Relaxed structures: Mg3CdTi4N8

In Mg3CdTi4N8, every Cd atom was replaced by Ca, Cu or Hg. Each began in the structure of Mg3CdTi4N8, and the atoms and the lattice relaxed within its symmetry.

Mg3CdTi4N8 (P1), relaxed in r2SCAN (VASP):
16
Lattice="5.7874 0.0055 0.0002 0.0065 6.779 0.004 0.0001 0.0032 5.2081" pbc="T T T"
Mg 0.49 0.8 0.041
Cd 3.394 2.562 0.039
Ti 0.455 4.263 0.016
Ti 3.356 5.929 0.011
N 2.291 4.434 0.547
N 5.221 5.833 0.531
N 2.44 0.66 0.713
N 5.55 2.628 0.718
Ti 2.425 0.847 2.615
Ti 5.366 2.542 2.62
Mg 2.387 4.255 2.649
Mg 5.289 5.952 2.657
N 3.454 2.458 2.971
N 0.555 0.941 3.135
N 0.391 4.148 3.302
N 3.289 6.041 3.297

CaMg3Ti4N8 (P1), relaxed in PBEsol (VASP):
16
Lattice="5.856 -0.0045 0.0082 -0.0054 6.9533 -0.0046 0.0075 -0.0035 4.988" pbc="T T T"
Ti 0.451 4.396 0.044
Ti 3.363 6.081 0.038
Mg 0.483 0.793 0.105
Ca 3.418 2.638 0.145
N 2.291 4.582 0.469
N 5.251 5.965 0.47
N 2.461 0.661 0.651
N 5.655 2.696 0.651
Ti 2.459 0.839 2.527
Ti 5.466 2.582 2.532
Mg 2.41 4.368 2.582
Mg 5.348 6.092 2.605
N 3.517 2.485 2.74
N 0.571 0.957 2.964
N 0.383 4.25 3.125
N 3.317 6.188 3.116

Mg3CuTi4N8 (started in P1), relaxed in PBEsol (VASP) (doubtful: it relaxed to a cell whose proportions differ from the given one's by over 8%):
{"group": "Pm", "cell": {"a": 6.058, "b": 4.19, "c": 7.051, "beta": 90.12}, "sites": [["Cu", "1b", 0.5869, 0.5, 0.3741], ["Mg", "1a", 0.4167, 0, 0.6174], ["Mg", "1a", 0.918, 0, 0.881], ["Mg", "1b", 0.0845, 0.5, 0.1206], ["N", "1a", 0.0685, 0, 0.6112], ["N", "1a", 0.0986, 0, 0.1411], ["N", "1a", 0.572, 0, 0.8888], ["N", "1a", 0.5954, 0, 0.3639], ["N", "1b", 0.4, 0.5, 0.6404], ["N", "1b", 0.4324, 0.5, 0.1155], ["N", "1b", 0.9051, 0.5, 0.8609], ["N", "1b", 0.9236, 0.5, 0.3843], ["Ti", "1a", 0.423, 0, 0.1304], ["Ti", "1a", 0.9199, 0, 0.3718], ["Ti", "1b", 0.076, 0.5, 0.6271], ["Ti", "1b", 0.5794, 0.5, 0.8714]]}

Mg3HgTi4N8 (P1), relaxed in PBEsol (VASP):
16
Lattice="5.761 0.011 -0.0014 0.0129 6.7345 0.0065 -0.0013 0.0051 5.2615" pbc="T T T"
Mg 0.489 0.795 0.029
Ti 0.45 4.231 0.011
Ti 3.353 5.892 0.005
N 5.203 5.794 0.544
N 2.273 4.427 0.57
N 2.426 0.637 0.747
N 5.554 2.617 0.758
Ti 2.411 0.844 2.641
Ti 5.347 2.535 2.649
Mg 2.373 4.236 2.669
Mg 5.264 5.919 2.677
N 3.44 2.449 2.974
N 0.555 0.94 3.174
N 0.388 4.119 3.356
N 3.273 6.012 3.351
Hg 3.384 2.55 5.239

Mg3CuTi4N8 (P1), held on the lattice of Mg3CdTi4N8, relaxed in r2SCAN (VASP):
16
Lattice="5.787 0.0055 0.0002 0.0065 6.778 0.004 0.0001 0.0031 5.2097" pbc="T T T"
Mg 0.498 0.85 0.039
Ti 0.453 4.23 0.004
Cu 3.375 2.553 0.059
N 2.344 4.345 0.492
N 5.249 5.833 0.495
N 2.52 0.754 0.686
N 5.387 2.645 0.703
Ti 2.445 0.865 2.616
Ti 5.325 2.541 2.62
Mg 5.301 5.947 2.64
Mg 2.403 4.223 2.661
N 0.562 0.954 3.098
N 3.44 2.454 3.198
N 0.392 4.13 3.279
N 3.287 6.037 3.279
Ti 3.367 5.928 5.212

Mg3CuTi4N8 (P1), held on the lattice of Mg3CdTi4N8, relaxed in PBEsol (VASP):
16
Lattice="5.7781 0.0063 -0.0005 0.0074 6.7711 0.0043 -0.0005 0.0034 5.1668" pbc="T T T"
Mg 0.5 0.855 0.046
Ti 0.451 4.223 0.005
Ti 3.362 5.917 0.004
Cu 3.365 2.553 0.074
N 2.344 4.331 0.472
N 5.242 5.825 0.475
N 2.532 0.761 0.675
N 5.358 2.65 0.69
Ti 2.448 0.87 2.597
Ti 5.309 2.539 2.6
Mg 2.403 4.209 2.649
Mg 5.296 5.944 2.625
N 0.567 0.962 3.055
N 3.44 2.444 3.187
N 0.387 4.121 3.25
N 3.278 6.033 3.25
